Relaxed structures: HgTe

In HgTe, one Hg atom in 16 was replaced by Fe, Sb or Bi. All runs used one cell of 32 atoms, in which the atoms and the lattice relaxed.

HgTe (F-43m), relaxed in N12 (VASP):
{"group": "F-43m", "cell": {"a": 6.568}, "sites": [["Hg", "4a", 0, 0, 0], ["Te", "4c", 0.25, 0.25, 0.25]]}

Fe substituting for Hg in HgTe (F-43m), 1 in 16, spin-polarized, relaxed in r2SCAN (VASP):
{"group": "I-43m", "cell": {"a": 13.093}, "sites": [["Fe", "2a", 0, 0, 0], ["Hg", "6b", 0, 0, 0.5], ["Hg", "24g", 0.0003, 0.2474, 0.2474], ["Te", "8c", 0.1162, 0.1162, 0.1162], ["Te", "24g", 0.1244, 0.3738, 0.3738]]}

Fe substituting for Hg in HgTe (F-43m), 1 in 16, spin-polarized, relaxed in PBEsol (VASP):
{"group": "I-43m", "cell": {"a": 12.95}, "sites": [["Fe", "2a", 0, 0, 0], ["Hg", "6b", 0, 0, 0.5], ["Hg", "24g", 0.0012, 0.2467, 0.2467], ["Te", "8c", 0.1143, 0.1143, 0.1143], ["Te", "24g", 0.1246, 0.3737, 0.3737]]}

Fe substituting for Hg in HgTe (F-43m), 1 in 16, spin-polarized, relaxed in N12 (VASP):
{"group": "I-43m", "cell": {"a": 13.04}, "sites": [["Fe", "2a", 0, 0, 0], ["Hg", "6b", 0, 0, 0.5], ["Hg", "24g", 0.0009, 0.2463, 0.2463], ["Te", "8c", 0.1134, 0.1134, 0.1134], ["Te", "24g", 0.1244, 0.3736, 0.3736]]}

Sb substituting for Hg in HgTe (F-43m), 1 in 16, relaxed in r2SCAN (VASP):
{"group": "I-43m", "cell": {"a": 13.245}, "sites": [["Hg", "6b", 0, 0, 0.5], ["Hg", "24g", 0.0026, 0.2535, 0.7465], ["Sb", "2a", 0, 0, 0], ["Te", "8c", 0.1307, 0.1307, 0.1307], ["Te", "24g", 0.1239, 0.1239, 0.625]]}

Sb substituting for Hg in HgTe (F-43m), 1 in 16, relaxed in PBEsol (VASP):
{"group": "I-43m", "cell": {"a": 13.12}, "sites": [["Hg", "6b", 0, 0, 0.5], ["Hg", "24g", 0.0026, 0.2532, 0.7468], ["Sb", "2a", 0, 0, 0], ["Te", "8c", 0.1311, 0.1311, 0.1311], ["Te", "24g", 0.124, 0.124, 0.6249]]}

Sb substituting for Hg in HgTe (F-43m), 1 in 16, relaxed in N12 (VASP):
{"group": "I-43m", "cell": {"a": 13.215}, "sites": [["Hg", "6b", 0, 0, 0.5], ["Hg", "24g", 0.0026, 0.253, 0.747], ["Sb", "2a", 0, 0, 0], ["Te", "8c", 0.1297, 0.1297, 0.1297], ["Te", "24g", 0.1241, 0.1241, 0.6247]]}

Bi substituting for Hg in HgTe (F-43m), 1 in 16, relaxed in r2SCAN (VASP):
{"group": "I-43m", "cell": {"a": 13.258}, "sites": [["Bi", "2a", 0, 0, 0], ["Hg", "6b", 0, 0, 0.5], ["Hg", "24g", 0.003, 0.2539, 0.7461], ["Te", "8c", 0.1326, 0.1326, 0.1326], ["Te", "24g", 0.1238, 0.1238, 0.6248]]}

Bi substituting for Hg in HgTe (F-43m), 1 in 16, relaxed in PBEsol (VASP):
{"group": "I-43m", "cell": {"a": 13.133}, "sites": [["Bi", "2a", 0, 0, 0], ["Hg", "6b", 0, 0, 0.5], ["Hg", "24g", 0.0031, 0.2536, 0.7464], ["Te", "8c", 0.1331, 0.1331, 0.1331], ["Te", "24g", 0.1239, 0.1239, 0.6247]]}

Bi substituting for Hg in HgTe (F-43m), 1 in 16, relaxed in N12 (VASP):
{"group": "I-43m", "cell": {"a": 13.231}, "sites": [["Bi", "2a", 0, 0, 0], ["Hg", "6b", 0, 0, 0.5], ["Hg", "24g", 0.003, 0.2536, 0.7464], ["Te", "8c", 0.132, 0.132, 0.132], ["Te", "24g", 0.1239, 0.1239, 0.6247]]}
